Mg2VF8 (I-42m)

The starting structure is that of TbCd2F8 (I-4), with Tb replaced by V, and Cd replaced by Mg.

Method
VASP relaxed the atoms and the lattice in PBE+U, with PBE PAW potentials (F, Mg, V_pv), a 520 eV cutoff, Gaussian smearing of 0.05 eV, U = 3.25 eV on V d and 7×7×7 k-points along the computed cell's own vectors. r2SCAN was run once at that geometry, with no U, from the same starting spins. The spins are collinear and spin–orbit coupling is left out, so no moment has an orbital part. An atom's moment is the part within a sphere round it, so the atoms' moments needn't add up to the cell's. In a test, such moments on V to Ni lay typically 0.2 to 0.4 μB from measured ordered moments. In a test, a search of spin orders like the one below ended with antiparallel spins for three in four known antiferromagnets, and with parallel ones for seven in eight ferromagnets.

Computing times, on virtual CPUs of a shared Intel Xeon server
Method | k-points | Work | Runs | Total CPU time
PBE+U (VASP) | 7×7×7 | 1 cell of 11 atoms, relaxed | 7 | 94 min
r2SCAN (VASP) | 7×7×7 | 1 cell of 11 atoms, fixed geometry | 1 | 43 min
A total includes any relaxation, mostly from another method's geometry, and further runs for band edges, spin states, other properties or references, whose cells and meshes can differ.

The PBE+U formation energy is against the pure elements, each relaxed by the same method but with no U on V. It includes the fitted corrections of Wang et al. (2021) that the Materials Project uses: −0.462 eV for each F and −1.700 eV for each V. In a test on known compounds, such values lay typically 0.05 eV per atom from measured enthalpies, and over 0.18 in one case of ten. It doesn't show whether the crystal is stable against other compounds.

Results
Net spin moment of the 11-atom cell: PBE+U gives 1.00 μB, r2SCAN gives 1.00 μB
Formation energy: PBE+U gives −3.360 eV/atom
Volume: PBE+U gives 10.69 Å³ per atom

In PBE+U the state given has parallel spins, and a gap at the computed k-points. Its spins started with sizes of 3 μB on V. The crystal was first relaxed from a start with parallel spins, and two other patterns of signs were then tried at that geometry. The first state is the one given. The nearest other had antiparallel spins that cancel, and lay within 1 meV per atom of V of it, above or below. So small a difference leaves the true order open. The relaxation kept the symmetry of the atoms and their starting spins. Any distortions of under 0.02 Å were then averaged out. The crystal started in the space group I-4 and ended in I-42m.

Structure
The crystal is tetragonal (I-42m). Its 11-atom cell in fractional coordinates:
a, b, c = 6.224, 6.224, 6.224 Å; α, β, γ = 135.31°, 135.31°, 65.06°
F 0.2965 0.8252 0
F 0.7035 0.7035 0.5287
F 0.1748 0.1748 0.4713
F 0.8638 0.8638 0.3818
F 0.518 0.1362 0
F 0.1362 0.518 0
F 0.482 0.482 0.6182
F 0.8252 0.2965 0
Mg 0.1792 0.1792 0
Mg 0.8208 0.8208 0
V 0.5 0.5 0

Spin moments in μB, in the same order of atoms:
PBE+U: 0.00 0.00 0.00 −0.01 −0.01 −0.01 −0.01 0.00 0.00 0.00 1.00
r2SCAN: 0.01 0.01 0.01 −0.01 −0.01 −0.01 −0.01 0.01 0.00 0.00 0.99